Relaxed structures: Si5Ge3Sn2

Hydrostatic pressure was applied to Si5Ge3Sn2. The atoms and the lattice relaxed at each pressure.

Si5Ge3Sn2 (R3m), unstable to distortion according to a learned potential, relaxed in PBEsol (VASP):
{"group": "R3m", "cell": {"a": 3.997, "c": 50.276}, "sites": [["Ge", "3a", 0, 0, 0.1531], ["Ge", "3a", 0, 0, 0.5028], ["Ge", "3a", 0, 0, 0.757], ["Si", "3a", 0, 0, 0.1054], ["Si", "3a", 0, 0, 0.2914], ["Si", "3a", 0, 0, 0.5506], ["Si", "3a", 0, 0, 0.8977], ["Si", "3a", 0, 0, 0.9445], ["Sn", "3a", 0, 0, 0.3428], ["Sn", "3a", 0, 0, 0.7046]]}

Si5Ge3Sn2 (R3m), unstable to distortion according to a learned potential, relaxed in LDA (CP2K):
{"group": "R3m", "cell": {"a": 3.97, "c": 49.372}, "sites": [["Ge", "3a", 0, 0, 0.2437], ["Ge", "3a", 0, 0, 0.4976], ["Ge", "3a", 0, 0, 0.8472], ["Si", "3a", 0, 0, 0.0548], ["Si", "3a", 0, 0, 0.1022], ["Si", "3a", 0, 0, 0.4495], ["Si", "3a", 0, 0, 0.7076], ["Si", "3a", 0, 0, 0.8952], ["Sn", "3a", 0, 0, 0.2962], ["Sn", "3a", 0, 0, 0.656]]}

Si5Ge3Sn2 (R3m), at 0.5 GPa, relaxed in PBEsol (VASP):
{"group": "R3m", "cell": {"a": 3.985, "c": 50.211}, "sites": [["Ge", "3a", 0, 0, 0.1531], ["Ge", "3a", 0, 0, 0.5028], ["Ge", "3a", 0, 0, 0.7571], ["Si", "3a", 0, 0, 0.1054], ["Si", "3a", 0, 0, 0.2914], ["Si", "3a", 0, 0, 0.5506], ["Si", "3a", 0, 0, 0.8977], ["Si", "3a", 0, 0, 0.9445], ["Sn", "3a", 0, 0, 0.3427], ["Sn", "3a", 0, 0, 0.7047]]}

Si5Ge3Sn2 (R3m), at 0.5 GPa, relaxed in LDA (CP2K):
{"group": "R3m", "cell": {"a": 3.961, "c": 49.267}, "sites": [["Ge", "3a", 0, 0, 0.2437], ["Ge", "3a", 0, 0, 0.4976], ["Ge", "3a", 0, 0, 0.8472], ["Si", "3a", 0, 0, 0.0548], ["Si", "3a", 0, 0, 0.1022], ["Si", "3a", 0, 0, 0.4494], ["Si", "3a", 0, 0, 0.7076], ["Si", "3a", 0, 0, 0.8952], ["Sn", "3a", 0, 0, 0.2962], ["Sn", "3a", 0, 0, 0.656]]}

Si5Ge3Sn2 (R3m), at 1 GPa, relaxed in PBEsol (VASP):
{"group": "R3m", "cell": {"a": 3.972, "c": 50.159}, "sites": [["Ge", "3a", 0, 0, 0.153], ["Ge", "3a", 0, 0, 0.5028], ["Ge", "3a", 0, 0, 0.7571], ["Si", "3a", 0, 0, 0.1055], ["Si", "3a", 0, 0, 0.2913], ["Si", "3a", 0, 0, 0.5506], ["Si", "3a", 0, 0, 0.8976], ["Si", "3a", 0, 0, 0.9445], ["Sn", "3a", 0, 0, 0.3426], ["Sn", "3a", 0, 0, 0.7049]]}

Si5Ge3Sn2 (R3m), at 1 GPa, relaxed in LDA (CP2K):
{"group": "R3m", "cell": {"a": 3.951, "c": 49.187}, "sites": [["Ge", "3a", 0, 0, 0.2437], ["Ge", "3a", 0, 0, 0.4976], ["Ge", "3a", 0, 0, 0.8472], ["Si", "3a", 0, 0, 0.0549], ["Si", "3a", 0, 0, 0.1022], ["Si", "3a", 0, 0, 0.4494], ["Si", "3a", 0, 0, 0.7077], ["Si", "3a", 0, 0, 0.8952], ["Sn", "3a", 0, 0, 0.2961], ["Sn", "3a", 0, 0, 0.6561]]}

Si5Ge3Sn2 (R3m), at 2 GPa, relaxed in PBEsol (VASP):
{"group": "R3m", "cell": {"a": 3.948, "c": 50.068}, "sites": [["Ge", "3a", 0, 0, 0.1531], ["Ge", "3a", 0, 0, 0.5029], ["Ge", "3a", 0, 0, 0.7572], ["Si", "3a", 0, 0, 0.1056], ["Si", "3a", 0, 0, 0.2912], ["Si", "3a", 0, 0, 0.5506], ["Si", "3a", 0, 0, 0.8976], ["Si", "3a", 0, 0, 0.9444], ["Sn", "3a", 0, 0, 0.3423], ["Sn", "3a", 0, 0, 0.7051]]}

Si5Ge3Sn2 (R3m), at 2 GPa, relaxed in LDA (CP2K):
{"group": "R3m", "cell": {"a": 3.933, "c": 49.013}, "sites": [["Ge", "3a", 0, 0, 0.2436], ["Ge", "3a", 0, 0, 0.4976], ["Ge", "3a", 0, 0, 0.8472], ["Si", "3a", 0, 0, 0.0549], ["Si", "3a", 0, 0, 0.1022], ["Si", "3a", 0, 0, 0.4494], ["Si", "3a", 0, 0, 0.7077], ["Si", "3a", 0, 0, 0.8952], ["Sn", "3a", 0, 0, 0.296], ["Sn", "3a", 0, 0, 0.6562]]}
